Ti6Al3CN2 (Cm)

Ti6Al3CN2 was derived from Ti2AlN (R3m) by replacing 33.3% of the N by C in an ordered pattern.

Our DFT code relaxed the cell in r2SCAN, with our DFT code's soft PAW datasets, plane waves to 500 eV, Gaussian smearing of 0.1 eV. A copy was also relaxed with the hybrid HSE06 (our DFT code) and PBEsol (our DFT code).

Computing times, on virtual CPUs of a shared AMD EPYC server
Method | k-points | One run
r2SCAN (our DFT code) | 7×7×5 | 1.8 min on 1 CPU
PBEsol (our DFT code) | 7×7×5 | 72 s on 1 CPU
r2SCAN+D3(BJ) (our DFT code) | 7×7×5 | 72 s on 1 CPU
TASK (VASP) | 7×7×5 | not given
HSE06 (our DFT code) | 7×7×5 | 87 s on 6 CPUs
One run is the wall time to compute the 12-atom cell from scratch, at fixed geometry with those k-points, plus any analysis of its bands, orbitals and charges, which differs between methods.

The formation energy's elemental references include diamond-cubic C. HSE06 tends to make a metal's bands too wide and its moments too large, so a GGA is often nearer to measurement. The density of states is a broadened average over interpolated bands, and can be 20% or more from the value at the Fermi level itself.

Formation energy (eV/atom): r2SCAN gives −1.126, HSE06 gives −1.116, PBEsol gives −1.106
Volume per atom (Å³): r2SCAN gives 13.32, HSE06 gives 13.17, PBEsol gives 13.11
Bulk modulus (GPa): HSE06 gives 163, PBEsol gives 156
Density of states within 0.4 eV of E_F (states/eV per atom): r2SCAN gives 0.44, HSE06 gives 0.35, PBEsol gives 0.46

It has no band gap in r2SCAN, and the states at the Fermi level are mainly Ti d. It has none in HSE06 either.

At 0 K, r2SCAN finds no imaginary vibration at the zone centre. Its r2SCAN energy of mixing from Ti2AlN and Ti2AlC in the R3m structure is −10 meV/atom.

{"space_group": "Cm (No. 8)", "abc_angstrom": [5.192, 8.992, 7.065], "angles": [90, 104.18, 90], "sites": [["C", "2a", 0.7233, 0, 0.1702], ["N", "4b", 0.2229, 0.1667, 0.1687], ["Al", "2a", 0.89, 0, 0.6713], ["Al", "4b", 0.3912, 0.1665, 0.6727], ["Ti", "4b", 0.3351, 0.3324, 0.002], ["Ti", "2a", 0.3317, 0, 0.0018], ["Ti", "4b", 0.1115, 0.3316, 0.3397], ["Ti", "2a", 0.1167, 0, 0.3398]]}